LaY2Se3 (Immm)

LaY2Se3 was modelled from LaSe (Fm-3m) by replacing 66.7% of the La by Y in an ordered pattern.

Structure relaxed by PBEsol in the program VASP. Relaxed separately: the machine-learned potential PET-OMAD-S.

Computing times, on virtual CPUs of a shared server
Method | k-points | One run
PBEsol (VASP) | 8×8×8 | 3.6 min on 1 CPU
r2SCAN+rVV10 (VASP) | 8×8×8 | 12 min on 2 CPUs
PET-OMAD-S | n/a | under 1 s on 1 CPU
One run is the wall time to compute the 6-atom cell from scratch, at fixed geometry with those k-points, plus any analysis of its bands, orbitals and charges, which differs between methods.

The plasma energy is the unscreened one, from the bands' slopes on the Fermi surface, which was sampled on a fine grid of its own, and not on the k-mesh. It is not the plasmon's energy, which is shifted by transitions between bands. Among metals that have been measured, Drude fits to optical data mostly come within 10% of such values for simple and noble metals. They are up to about 40% lower for transition metals and their compounds, and lower still for strongly correlated ones. The mean over directions is a root mean square. The product ρλ of resistivity and mean free path follows from the Fermi surface alone, which was sampled on a fine grid of its own, and not on the k-mesh. It assumes one mean free path λ for all electrons, and gives neither ρ nor λ by itself. The smaller it is, the less resistivity a thin film's or wire's surfaces add. As a guide to real films it is rough: among metals that have been measured, fits to resistivity against thickness match it for some, and are larger for most, at times tenfold. The mean over directions is a harmonic one.

Property | Method and value
Formation energy (eV/atom) | PBEsol gives −1.902, PET-OMAD-S gives −1.853
Volume per atom (Å³) | PBEsol gives 24.45, PET-OMAD-S gives 24.38
Drude plasma energy (mean over directions), in eV | PBEsol gives 5.48
Resistivity times mean free path, ρλ (mean over directions), in 10⁻¹⁶ Ω m² | PBEsol gives 12.1

It has no band gap in PBEsol.

At 0 K, PET-OMAD-S finds no imaginary vibration in a supercell of 24 atoms. Its PBEsol energy of mixing from LaSe and YSe in the Fm-3m structure is +10 meV/atom.

data_LaY2Se3
_symmetry_space_group_name_H-M 'Immm'
_symmetry_Int_Tables_number 71
_cell_length_a 4.088
_cell_length_b 5.822
_cell_length_c 12.326
_cell_angle_alpha 90
_cell_angle_beta 90
_cell_angle_gamma 90
loop_
_atom_site_label
_atom_site_fract_x
_atom_site_fract_y
_atom_site_fract_z
Se1 0.5 0 0.1775
Se2 0 0.5 0
Y1 0 0 0.3388
La1 0 0 0